Relaxed structures: LiIO3

In LiIO3, every Li atom was replaced by Na or K. Each began in the structure of LiIO3, and the atoms and the lattice relaxed within its symmetry.

LiIO3 (P63), relaxed in r2SCAN (our DFT code):
{"group": "P6_3", "cell": {"a": 5.476, "c": 5.143}, "sites": [["I", "2b", "1/3", "2/3", 0.9149], ["Li", "2a", 0, 0, 0.4865], ["O", "6c", 0.0955, 0.3405, 0.749]]}

LiIO3 (P63), relaxed in PBEsol (our DFT code):
{"group": "P6_3", "cell": {"a": 5.413, "c": 5.085}, "sites": [["I", "2b", "1/3", "2/3", 0.9186], ["Li", "2a", 0, 0, 0.4877], ["O", "6c", 0.0778, 0.3394, 0.7474]]}

LiIO3 (P63), relaxed in vdW-DF3-opt2 (Quantum ESPRESSO):
{"group": "P6_3", "cell": {"a": 5.425, "c": 5.044}, "sites": [["I", "2b", "1/3", "2/3", 0.9227], ["Li", "2a", 0, 0, 0.4872], ["O", "6c", 0.071, 0.3376, 0.7462]]}

LiIO3 (P63), relaxed in optB88-vdW (CP2K):
{"group": "P6_3", "cell": {"a": 5.466, "c": 5.144}, "sites": [["I", "2b", "1/3", "2/3", 0.9195], ["Li", "2a", 0, 0, 0.4868], ["O", "6c", 0.057, 0.3299, 0.7474]]}

NaIO3 (P63), relaxed in r2SCAN (our DFT code):
{"group": "P6_3", "cell": {"a": 5.8, "c": 5.7}, "sites": [["I", "2b", "1/3", "2/3", 0.8934], ["Na", "2a", 0, 0, 0.0045], ["O", "6c", 0.0992, 0.3597, 0.7502]]}

NaIO3 (P63), relaxed in PBEsol (our DFT code):
{"group": "P6_3", "cell": {"a": 5.759, "c": 5.678}, "sites": [["I", "2b", "1/3", "2/3", 0.8943], ["Na", "2a", 0, 0, 0.0042], ["O", "6c", 0.0839, 0.3603, 0.75]]}

NaIO3 (P63), relaxed in vdW-DF3-opt2 (Quantum ESPRESSO):
{"group": "P6_3", "cell": {"a": 5.746, "c": 5.579}, "sites": [["I", "2b", "1/3", "2/3", 0.8988], ["Na", "2a", 0, 0, 0.0034], ["O", "6c", 0.0722, 0.3596, 0.7487]]}

KIO3 (P63), relaxed in r2SCAN (our DFT code):
{"group": "P6_3", "cell": {"a": 6.409, "c": 6.79}, "sites": [["I", "2b", "1/3", "2/3", 0.8695], ["K", "2a", 0, 0, 0.0134], ["O", "6c", 0.1577, 0.3763, 0.7552]]}

KIO3 (P63), relaxed in PBEsol (our DFT code):
{"group": "P6_3", "cell": {"a": 6.4, "c": 6.89}, "sites": [["I", "2b", "1/3", "2/3", 0.8671], ["K", "2a", 0, 0, 0.0134], ["O", "6c", 0.1571, 0.3728, 0.756]]}

KIO3 (P63), relaxed in vdW-DF3-opt2 (Quantum ESPRESSO):
{"group": "P6_3", "cell": {"a": 6.193, "c": 6.4}, "sites": [["I", "2b", "1/3", "2/3", 0.8768], ["K", "2a", 0, 0, 0.0127], ["O", "6c", 0.0862, 0.3815, 0.753]]}

KIO3 (P63), relaxed in optB88-vdW (CP2K):
{"group": "P6_3", "cell": {"a": 6.163, "c": 6.496}, "sites": [["I", "2b", "1/3", "2/3", 0.8744], ["K", "2a", 0, 0, 0.0136], ["O", "6c", 0.0659, 0.377, 0.7535]]}
